Relaxed structures: FeNi4Zn3

The amount of Ag in FeNi4Zn3 was varied, by putting it in place of one Ni atom (next to 4 Fe, 4 Ni and 4 Zn) in cells of 32, 16 and 8 atoms. In each cell the atoms and the lattice relaxed.

FeNi4Zn3 (P4/mmm), spin-polarized, relaxed in r2SCAN (our DFT code):
{"group": "P4/mmm", "cell": {"a": 2.671, "c": 12.949}, "sites": [["Fe", "1a", 0, 0, 0], ["Ni", "2h", 0.5, 0.5, 0.1213], ["Ni", "2h", 0.5, 0.5, 0.375], ["Zn", "1b", 0, 0, 0.5], ["Zn", "2g", 0, 0, 0.2502]]}

FeNi4Zn3 (P4/mmm), spin-polarized, relaxed in MS1 (VASP):
{"group": "P4/mmm", "cell": {"a": 2.663, "c": 12.913}, "sites": [["Fe", "1a", 0, 0, 0], ["Ni", "2h", 0.5, 0.5, 0.1199], ["Ni", "2h", 0.5, 0.5, 0.3745], ["Zn", "1b", 0, 0, 0.5], ["Zn", "2g", 0, 0, 0.2494]]}

FeNi4Zn3 (P4/mmm), spin-polarized, relaxed in r2SCAN+rVV10 (our DFT code):
{"group": "P4/mmm", "cell": {"a": 2.658, "c": 12.922}, "sites": [["Fe", "1a", 0, 0, 0], ["Ni", "2h", 0.5, 0.5, 0.1217], ["Ni", "2h", 0.5, 0.5, 0.3751], ["Zn", "1b", 0, 0, 0.5], ["Zn", "2g", 0, 0, 0.2503]]}

FeNi4Zn3 (P4/mmm), spin-polarized, relaxed in HSE06 (our DFT code) (doubtful: it relaxed to a cell whose proportions differ from the given one's by over 8%):
{"group": "P4/mmm", "cell": {"a": 2.801, "c": 12.239}, "sites": [["Fe", "1a", 0, 0, 0], ["Ni", "2h", 0.5, 0.5, 0.1196], ["Ni", "2h", 0.5, 0.5, 0.3757], ["Zn", "1b", 0, 0, 0.5], ["Zn", "2g", 0, 0, 0.2509]]}

Ag substituting for Ni (next to 4 Fe, 4 Ni and 4 Zn) in FeNi4Zn3 (P4/mmm), 6.25% Ag, spin-polarized, relaxed in r2SCAN (our DFT code):
{"group": "I4mm", "cell": {"a": 5.301, "c": 26.732}, "sites": [["Ag", "2a", 0, 0, 0.3145], ["Fe", "8c", 0.2435, 0.2435, 0.7468], ["Ni", "2a", 0, 0, 0.0616], ["Ni", "2a", 0, 0, 0.1881], ["Ni", "2a", 0, 0, 0.4381], ["Ni", "2a", 0, 0, 0.5633], ["Ni", "2a", 0, 0, 0.6844], ["Ni", "2a", 0, 0, 0.8108], ["Ni", "2a", 0, 0, 0.9416], ["Ni", "4b", 0, 0.5, 0.0624], ["Ni", "4b", 0, 0.5, 0.186], ["Ni", "4b", 0, 0.5, 0.3104], ["Ni", "4b", 0, 0.5, 0.4397], ["Zn", "8c", 0.2419, 0.2419, 0.8786], ["Zn", "8c", 0.2479, 0.2479, 0.1236], ["Zn", "8c", 0.2479, 0.2479, 0.5012]]}

Ag substituting for Ni (next to 4 Fe, 4 Ni and 4 Zn) in FeNi4Zn3 (P4/mmm), 6.25% Ag, spin-polarized, relaxed in PBEsol (our DFT code):
{"group": "I4mm", "cell": {"a": 5.225, "c": 27.007}, "sites": [["Ag", "2a", 0, 0, 0.3127], ["Fe", "8c", 0.2423, 0.2423, 0.747], ["Ni", "2a", 0, 0, 0.0622], ["Ni", "2a", 0, 0, 0.1887], ["Ni", "2a", 0, 0, 0.4379], ["Ni", "2a", 0, 0, 0.5634], ["Ni", "2a", 0, 0, 0.6857], ["Ni", "2a", 0, 0, 0.8105], ["Ni", "2a", 0, 0, 0.9407], ["Ni", "4b", 0, 0.5, 0.0628], ["Ni", "4b", 0, 0.5, 0.1871], ["Ni", "4b", 0, 0.5, 0.3099], ["Ni", "4b", 0, 0.5, 0.4392], ["Zn", "8c", 0.2432, 0.2432, 0.8775], ["Zn", "8c", 0.2484, 0.2484, 0.1245], ["Zn", "8c", 0.2485, 0.2485, 0.5011]]}

Ag substituting for Ni (next to 4 Fe, 4 Ni and 4 Zn) in FeNi4Zn3 (P4/mmm), 6.25% Ag, spin-polarized, relaxed in r2SCAN+rVV10 (our DFT code):
{"group": "I4mm", "cell": {"a": 5.279, "c": 26.638}, "sites": [["Ag", "2a", 0, 0, 0.3145], ["Fe", "8c", 0.2437, 0.2437, 0.7468], ["Ni", "2a", 0, 0, 0.0616], ["Ni", "2a", 0, 0, 0.188], ["Ni", "2a", 0, 0, 0.4381], ["Ni", "2a", 0, 0, 0.5633], ["Ni", "2a", 0, 0, 0.6844], ["Ni", "2a", 0, 0, 0.8109], ["Ni", "2a", 0, 0, 0.9416], ["Ni", "4b", 0, 0.5, 0.0624], ["Ni", "4b", 0, 0.5, 0.1859], ["Ni", "4b", 0, 0.5, 0.3106], ["Ni", "4b", 0, 0.5, 0.4397], ["Zn", "8c", 0.242, 0.242, 0.8785], ["Zn", "8c", 0.2479, 0.2479, 0.1236], ["Zn", "8c", 0.2479, 0.2479, 0.5012]]}

Ag substituting for Ni (next to 4 Fe, 4 Ni and 4 Zn) in FeNi4Zn3 (P4/mmm), 12.5% Ag, spin-polarized, relaxed in r2SCAN (our DFT code):
16
Lattice="-2.6534 2.6534 0 -2.6534 -2.6534 0 2.6534 0 13.6122" pbc="T T T"
Ni -1.327 1.327 1.55
Ag -1.327 -1.327 1.748
Zn -2.653 0 3.607
Zn 0 0 3.607
Ni -1.327 -1.327 5.237
Ni -1.327 1.327 5.24
Zn -2.653 0 6.877
Zn 0 0 6.877
Ni -1.327 -1.327 8.509
Ni -1.327 1.327 8.508
Zn -2.653 0 10.138
Zn 0 0 10.138
Ni -1.327 -1.327 11.801
Ni -1.327 1.327 11.814
Fe -2.653 0 13.428
Fe 0 0 13.428

Ag substituting for Ni (next to 4 Fe, 4 Ni and 4 Zn) in FeNi4Zn3 (P4/mmm), 12.5% Ag, spin-polarized, relaxed in PBEsol (our DFT code):
16
Lattice="-2.6186 2.6186 0 -2.6186 -2.6186 0 2.6186 0 13.7003" pbc="T T T"
Ni -1.309 1.309 1.575
Ag -1.309 -1.309 1.72
Zn -2.619 0 3.591
Zn 0 0 3.591
Ni -1.309 -1.309 5.247
Ni -1.309 1.309 5.248
Zn -2.619 0 6.914
Zn 0 0 6.914
Ni -1.309 -1.309 8.572
Ni -1.309 1.309 8.571
Zn -2.619 0 10.231
Zn 0 0 10.231
Ni -1.309 -1.309 11.919
Ni -1.309 1.309 11.924
Fe -2.619 0 13.527
Fe 0 0 13.527

Ag substituting for Ni (next to 4 Fe, 4 Ni and 4 Zn) in FeNi4Zn3 (P4/mmm), 12.5% Ag, spin-polarized, relaxed in r2SCAN+rVV10 (our DFT code):
16
Lattice="-2.642 2.642 0 -2.642 -2.642 0 2.642 0 13.561" pbc="T T T"
Ni -1.321 1.321 1.561
Ag -1.321 -1.321 1.74
Zn -2.642 0 3.588
Zn 0 0 3.588
Ni -1.321 -1.321 5.214
Ni -1.321 1.321 5.216
Zn -2.642 0 6.849
Zn 0 0 6.849
Ni -1.321 -1.321 8.476
Ni -1.321 1.321 8.476
Zn -2.642 0 10.1
Zn 0 0 10.1
Ni -1.321 -1.321 11.757
Ni -1.321 1.321 11.768
Fe -2.642 0 13.381
Fe 0 0 13.381

Ag substituting for Ni (next to 4 Fe, 4 Ni and 4 Zn) in FeNi4Zn3 (P4/mmm), 25% Ag, spin-polarized, relaxed in r2SCAN (our DFT code):
8
Lattice="2.6866 0 0 0 2.6866 0 0 0 13.8113" pbc="T T T"
Ag 1.343 1.343 1.725
Zn 0 0 3.816
Ni 1.343 1.343 5.415
Zn 0 0 7.028
Ni 1.343 1.343 8.629
Zn 0 0 10.225
Ni 1.343 1.343 11.856
Fe 0 0 13.456

Ag substituting for Ni (next to 4 Fe, 4 Ni and 4 Zn) in FeNi4Zn3 (P4/mmm), 25% Ag, spin-polarized, relaxed in PBEsol (our DFT code):
8
Lattice="2.6588 0 0 0 2.6588 0 0 0 13.8007" pbc="T T T"
Ag 1.329 1.329 1.689
Zn 0 0 3.762
Ni 1.329 1.329 5.382
Zn 0 0 7.014
Ni 1.329 1.329 8.633
Zn 0 0 10.255
Ni 1.329 1.329 11.904
Fe 0 0 13.465

Ag substituting for Ni (next to 4 Fe, 4 Ni and 4 Zn) in FeNi4Zn3 (P4/mmm), 25% Ag, spin-polarized, relaxed in MS1 (VASP):
8
Lattice="2.6826 0 0 0 2.6826 0 0 0 13.746" pbc="T T T"
Ag 1.341 1.341 1.715
Zn 0 0 3.783
Ni 1.341 1.341 5.381
Zn 0 0 6.99
Ni 1.341 1.341 8.591
Zn 0 0 10.184
Ni 1.341 1.341 11.802
Fe 0 0 13.41

Ag substituting for Ni (next to 4 Fe, 4 Ni and 4 Zn) in FeNi4Zn3 (P4/mmm), 25% Ag, spin-polarized, relaxed in r2SCAN+rVV10 (our DFT code):
8
Lattice="2.6759 0 0 0 2.6759 0 0 0 13.7412" pbc="T T T"
Ag 1.338 1.338 1.719
Zn 0 0 3.788
Ni 1.338 1.338 5.384
Zn 0 0 6.989
Ni 1.338 1.338 8.585
Zn 0 0 10.175
Ni 1.338 1.338 11.799
Fe 0 0 13.396

Ag substituting for Ni (next to 4 Fe, 4 Ni and 4 Zn) in FeNi4Zn3 (P4/mmm), 25% Ag, spin-polarized, relaxed in HSE12 (our DFT code) (doubtful):
8
Lattice="2.8454 0 0 0 2.8454 0 0 0 13.0265" pbc="T T T"
Ag 1.423 1.423 1.727
Zn 0 0 3.687
Ni 1.423 1.423 5.154
Zn 0 0 6.624
Ni 1.423 1.423 8.097
Zn 0 0 9.552
Ni 1.423 1.423 11.084
Fe 0 0 12.695

Ag substituting for Ni (next to 4 Fe, 4 Ni and 4 Zn) in FeNi4Zn3 (P4/mmm), 25% Ag, spin-polarized, relaxed in HSE06 (our DFT code) (doubtful: it relaxed to a cell whose proportions differ from the given one's by over 8%):
8
Lattice="2.8173 0 0 0 2.8173 0 0 0 13.108" pbc="T T T"
Ag 1.409 1.409 1.702
Zn 0 0 3.687
Ni 1.409 1.409 5.184
Zn 0 0 6.674
Ni 1.409 1.409 8.163
Zn 0 0 9.654
Ni 1.409 1.409 11.181
Fe 0 0 12.741
